Relaxed structures: AuSb

Films of AuSb were cut with (001), (010) or (100) faces. Each has the bulk's composition, and bare surfaces. The in-plane lattice was held at the bulk's, and all atoms relaxed.

The (001) surface of AuSb (Pnma), 11.2 Å film, relaxed in PBEsol:
16
Lattice="8.1802 0 0 0 3.8128 0 0 0 22.398" pbc="T T F"
Au 1.025 0.953 6.67
Au 5.115 0.953 6.67
Sb 3.07 2.86 6.934
Sb 7.16 2.86 6.934
Au 3.068 2.86 9.618
Au 7.158 2.86 9.618
Sb 1.023 0.953 10.002
Sb 5.113 0.953 10.002
Sb 3.067 2.86 12.396
Sb 7.157 2.86 12.396
Au 1.022 0.953 12.78
Au 5.112 0.953 12.78
Sb 1.02 0.953 15.464
Sb 5.11 0.953 15.464
Au 3.065 2.86 15.728
Au 7.155 2.86 15.728

The (001) surface of AuSb (Pnma), 11.2 Å film, relaxed in r2SCAN (doubtful):
16
Lattice="8.0641 0 0 0 4.0333 0 0 0 22.398" pbc="T T F"
Au 1.01 1.008 6.639
Au 5.042 1.008 6.639
Sb 3.026 3.025 6.921
Sb 7.058 3.025 6.921
Au 3.025 3.025 9.625
Au 7.057 3.025 9.625
Sb 1.009 1.008 10.008
Sb 5.041 1.008 10.008
Sb 3.023 3.025 12.39
Sb 7.055 3.025 12.39
Au 1.007 1.008 12.773
Au 5.039 1.008 12.773
Sb 1.007 1.008 15.477
Sb 5.039 1.008 15.477
Au 3.022 3.025 15.759
Au 7.054 3.025 15.759

The (010) surface of AuSb (Pnma), 7.6 Å film, relaxed in PBEsol:
16
Lattice="5.5954 0 0 0 8.1802 0 0 0 18.7242" pbc="T T F"
Sb 2.997 1.108 6.329
Sb 5.396 5.198 6.329
Au 0.443 0.913 7.136
Au 2.355 5.003 7.136
Au 4.291 3.085 7.698
Au 4.102 7.176 7.698
Sb 1.338 3.012 8.798
Sb 1.46 7.102 8.798
Sb 4.136 1.078 9.926
Sb 4.257 5.169 9.926
Au 1.493 1.005 11.027
Au 1.305 5.095 11.027
Au 3.24 3.177 11.589
Au 5.153 7.267 11.589
Sb 0.199 2.982 12.395
Sb 2.598 7.072 12.395

The (010) surface of AuSb (Pnma), 7.6 Å film, relaxed in r2SCAN:
16
Lattice="5.6914 0 0 0 8.0641 0 0 0 18.7242" pbc="T T F"
Sb 3.137 1.094 6.234
Sb 5.4 5.127 6.234
Au 0.575 0.855 7.032
Au 2.271 4.887 7.032
Au 4.348 3.039 7.736
Au 4.189 7.071 7.736
Sb 1.267 2.989 8.843
Sb 1.578 7.021 8.843
Sb 4.113 1.043 9.881
Sb 4.424 5.075 9.881
Au 1.502 0.993 10.988
Au 1.343 5.025 10.988
Au 3.42 3.177 11.692
Au 5.117 7.209 11.692
Sb 0.292 2.938 12.49
Sb 2.554 6.97 12.49

The (100) surface of AuSb (Pnma), 12.3 Å film, relaxed in PBEsol:
12
Lattice="3.8128 0 0 0 5.5954 0 0 0 23.7633" pbc="T T F"
Sb 0.953 3.507 6.583
Au 0.953 0.888 7.352
Au 2.86 4.587 8.28
Sb 2.86 1.943 9.133
Sb 0.953 4.748 10.547
Au 0.953 1.856 11.268
Au 2.86 3.739 12.495
Sb 2.86 0.847 13.217
Sb 0.953 3.652 14.63
Au 0.953 1.009 15.483
Au 2.86 4.707 16.411
Sb 2.86 2.089 17.18

The (100) surface of AuSb (Pnma), 12.3 Å film, relaxed in r2SCAN:
12
Lattice="4.0333 0 0 0 5.6914 0 0 0 23.7633" pbc="T T F"
Sb 1.008 3.491 6.816
Au 1.008 0.82 7.55
Au 3.025 4.604 8.378
Sb 3.025 1.94 9.148
Sb 1.008 4.8 10.59
Au 1.008 1.846 11.29
Au 3.025 3.846 12.473
Sb 3.025 0.891 13.173
Sb 1.008 3.752 14.615
Au 1.008 1.087 15.385
Au 3.025 4.871 16.213
Sb 3.025 2.201 16.947
